RhCu5 (P2/m)

This crystal was modelled from NiCu5 (P2/m) by replacing Ni by Al, then replacing Al by Rh.

How was it computed?
The DFT code relaxed the cell in PBEsol, with the DFT code's soft PAW datasets, plane waves to 420 eV, Gaussian smearing of 0.1 eV. A copy was also relaxed with the machine-learned potential MACE-MPA-0 and r2SCAN.

Computing times, on virtual CPUs of a shared AMD EPYC server
Method | k-points | One run
PBEsol | 9×14×6 | 2.2 min on 1 CPU
r2SCAN | 9×14×6 | 58 s on 2 CPUs
MACE-MPA-0 | n/a | under 1 s on 1 CPU
PBEsol+DMFT (w2dynamics) | 14×8×6 | not given
One run is the wall time to compute the 6-atom cell from scratch, at fixed geometry with those k-points, plus any analysis of its bands, orbitals and charges, which differs between methods. DMFT's k-points and times are for primitive cells, which can have fewer atoms, and one run covers its bands and all the iterations of its loop.

The density of states is a broadened average over interpolated bands, and can be 20% or more from the value at the Fermi level itself. The spins were started parallel, and another order may lie lower.

Where are the atoms?
Monoclinic, P2/m (No. 10), with a = 4.382 Å, b = 2.587 Å, c = 6.245 Å, β = 91.8°
Rh 1a (0, 0, 0)
Cu 1e (1/2, 1/2, 0), 2m (0.662, 0, 0.336), 2n (0.168, 1/2, 0.339)

What does the calculation predict?
Property | PBEsol | MACE-MPA-0 | r2SCAN
Formation energy (eV/atom) | 0.030 | 0.021 | 0.019
Spin moment per atom (μB) | 0.02 | n/a | 0.07
Volume per atom (Å³) | 11.79 | 12.51 | 11.95
Bulk modulus (GPa) | 186 | 148 | 178
Density of states at E_F (states/eV per atom) | 0.59 | n/a | 0.47
Shear modulus (GPa) | 64 | 53 | 60
Debye temperature from elasticity (K) | 374 | 345 | 363
Highest phonon at Γ (cm⁻¹) | 280 | 243 | 274

It has no band gap in PBEsol, and the states at the Fermi level are mainly Rh d and Cu d. Dynamical mean-field theory (PBEsol+DMFT in w2dynamics; U = 4.5 eV and J = 0.67 eV on Rh d) describes the paramagnet at 600 K. Such results depend on U and J. The paramagnet is a Fermi liquid. It has a mass enhancement of 1.2 and no large unscreened d moment.

What is known of its stability?
At 0 K, PBEsol finds no imaginary vibration at the zone centre. In PBEsol it is unstable against its elements.